Relaxed structures: LaIrPd

In LaIrPd, a fraction x of the Pd atoms was replaced by Zn. Every composition used one cell of 12 atoms with 4 of these sites, and the atoms and the lattice relaxed.

LaIrPd (Imma), relaxed in BEEF-vdW (VASP):
{"group": "Imma", "cell": {"a": 5.502, "b": 5.538, "c": 7.876}, "sites": [["Ir", "4a", 0, 0, 0], ["La", "4e", 0, 0.25, 0.6291], ["Pd", "4c", 0.25, 0.25, 0.25]]}

LaIrPd (Imma), relaxed in r2SCAN+SOC (our DFT code):
{"group": "Imma", "cell": {"a": 5.452, "b": 5.453, "c": 7.818}, "sites": [["Ir", "4d", 0.25, 0.25, 0.75], ["La", "4e", 0, 0.25, 0.3793], ["Pd", "4a", 0, 0, 0]]}

LaIrPd (Imma), relaxed in HSE12s (our DFT code):
{"group": "Imma", "cell": {"a": 5.438, "b": 5.442, "c": 7.768}, "sites": [["Ir", "4d", 0.25, 0.25, 0.75], ["La", "4e", 0, 0.25, 0.3791], ["Pd", "4a", 0, 0, 0]]}

LaIrPd (Imma), relaxed in vdW-DF (SIESTA):
{"group": "Imma", "cell": {"a": 5.54, "b": 5.586, "c": 7.957}, "sites": [["Ir", "4a", 0, 0, 0], ["La", "4e", 0, 0.25, 0.6284], ["Pd", "4c", 0.25, 0.25, 0.25]]}

La4Ir4ZnPd3 (P2/m), relaxed in PBEsol (our DFT code):
{"group": "P2/m", "cell": {"a": 5.3, "b": 5.526, "c": 7.674, "beta": 92.62}, "sites": [["Ir", "4o", 0.2382, 0.248, 0.2455], ["La", "2m", 0.2513, 0, 0.8742], ["La", "2n", 0.2574, 0.5, 0.6179], ["Pd", "1c", 0, 0, 0.5], ["Pd", "1e", 0.5, 0.5, 0], ["Pd", "1g", 0.5, 0, 0.5], ["Zn", "1b", 0, 0.5, 0]]}

La2Ir2ZnPd (C2/m), relaxed in r2SCAN (our DFT code):
{"group": "C2/m", "cell": {"a": 8.905, "b": 5.737, "c": 5.171, "beta": 118.94}, "sites": [["Ir", "4e", 0.25, 0.25, 0], ["La", "4i", 0.1256, 0, 0.3634], ["Pd", "2d", 0, 0.5, 0.5], ["Zn", "2b", 0, 0.5, 0]]}

La2Ir2ZnPd (C2/m), relaxed in PBEsol (our DFT code):
{"group": "C2/m", "cell": {"a": 8.875, "b": 5.649, "c": 5.146, "beta": 119.75}, "sites": [["Ir", "4e", 0.25, 0.25, 0], ["La", "4i", 0.1238, 0, 0.3654], ["Pd", "2d", 0, 0.5, 0.5], ["Zn", "2b", 0, 0.5, 0]]}

La2Ir2ZnPd (C2/m), relaxed in BEEF-vdW (VASP):
{"group": "C2/m", "cell": {"a": 9.05, "b": 5.786, "c": 5.241, "beta": 119.26}, "sites": [["Ir", "4e", 0.25, 0.25, 0], ["La", "4i", 0.1255, 0, 0.3645], ["Pd", "2d", 0, 0.5, 0.5], ["Zn", "2b", 0, 0.5, 0]]}

La2Ir2ZnPd (C2/m), relaxed in r2SCAN+SOC (our DFT code):
{"group": "C2/m", "cell": {"a": 8.921, "b": 5.712, "c": 5.204, "beta": 119.35}, "sites": [["Ir", "4e", 0.25, 0.25, 0], ["La", "4i", 0.1242, 0, 0.3638], ["Pd", "2d", 0, 0.5, 0.5], ["Zn", "2b", 0, 0.5, 0]]}

La2Ir2ZnPd (C2/m), relaxed in HSE12s (our DFT code):
{"group": "C2/m", "cell": {"a": 8.886, "b": 5.75, "c": 5.147, "beta": 118.47}, "sites": [["Ir", "4e", 0.25, 0.25, 0], ["La", "4i", 0.127, 0, 0.3628], ["Pd", "2d", 0, 0.5, 0.5], ["Zn", "2b", 0, 0.5, 0]]}

La2Ir2ZnPd (C2/m), relaxed in HSE06 (our DFT code):
{"group": "C2/m", "cell": {"a": 8.889, "b": 5.747, "c": 5.149, "beta": 118.55}, "sites": [["Ir", "4e", 0.25, 0.25, 0], ["La", "4i", 0.1268, 0, 0.363], ["Pd", "2d", 0, 0.5, 0.5], ["Zn", "2b", 0, 0.5, 0]]}

La2Ir2ZnPd (C2/m), relaxed in vdW-DF (SIESTA):
{"group": "C2/m", "cell": {"a": 9.185, "b": 5.817, "c": 5.294, "beta": 119.75}, "sites": [["Ir", "4e", 0.25, 0.25, 0], ["La", "4i", 0.1258, 0, 0.3659], ["Pd", "2d", 0, 0.5, 0.5], ["Zn", "2b", 0, 0.5, 0]]}

La4Ir4Zn3Pd (P2/m), relaxed in PBEsol (our DFT code):
{"group": "P2/m", "cell": {"a": 5.133, "b": 5.678, "c": 7.668, "beta": 92.41}, "sites": [["Ir", "4o", 0.2406, 0.2506, 0.2538], ["La", "2m", 0.2496, 0, 0.8835], ["La", "2n", 0.2555, 0.5, 0.6241], ["Pd", "1e", 0.5, 0.5, 0], ["Zn", "1b", 0, 0.5, 0], ["Zn", "1c", 0, 0, 0.5], ["Zn", "1g", 0.5, 0, 0.5]]}

LaIrZn (Imma), relaxed in r2SCAN (our DFT code):
{"group": "Imma", "cell": {"a": 5.19, "b": 5.806, "c": 7.656}, "sites": [["Ir", "4a", 0, 0, 0], ["La", "4e", 0, 0.25, 0.6313], ["Zn", "4c", 0.25, 0.25, 0.25]]}

LaIrZn (Imma), relaxed in PBEsol (our DFT code):
{"group": "Imma", "cell": {"a": 5.222, "b": 5.718, "c": 7.494}, "sites": [["Ir", "4a", 0, 0, 0], ["La", "4e", 0, 0.25, 0.6352], ["Zn", "4c", 0.25, 0.25, 0.25]]}

LaIrZn (Imma), relaxed in BEEF-vdW (VASP):
{"group": "Imma", "cell": {"a": 5.285, "b": 5.856, "c": 7.73}, "sites": [["Ir", "4a", 0, 0, 0], ["La", "4e", 0, 0.25, 0.6309], ["Zn", "4c", 0.25, 0.25, 0.25]]}

LaIrZn (Imma), relaxed in r2SCAN+SOC (our DFT code) (doubtful: it relaxed to a cell whose proportions differ from the given one's by over 8%):
{"group": "Imma", "cell": {"a": 5.439, "b": 5.752, "c": 7.412}, "sites": [["Ir", "4a", 0, 0, 0], ["La", "4e", 0, 0.25, 0.6392], ["Zn", "4c", 0.25, 0.25, 0.25]]}

LaIrZn (Imma), relaxed in HSE12s (our DFT code):
{"group": "Imma", "cell": {"a": 5.216, "b": 5.832, "c": 7.643}, "sites": [["Ir", "4a", 0, 0, 0], ["La", "4e", 0, 0.25, 0.6317], ["Zn", "4c", 0.25, 0.25, 0.25]]}

LaIrZn (Imma), relaxed in HSE06 (our DFT code):
{"group": "Imma", "cell": {"a": 5.233, "b": 5.823, "c": 7.609}, "sites": [["Ir", "4a", 0, 0, 0], ["La", "4e", 0, 0.25, 0.6326], ["Zn", "4c", 0.25, 0.25, 0.25]]}
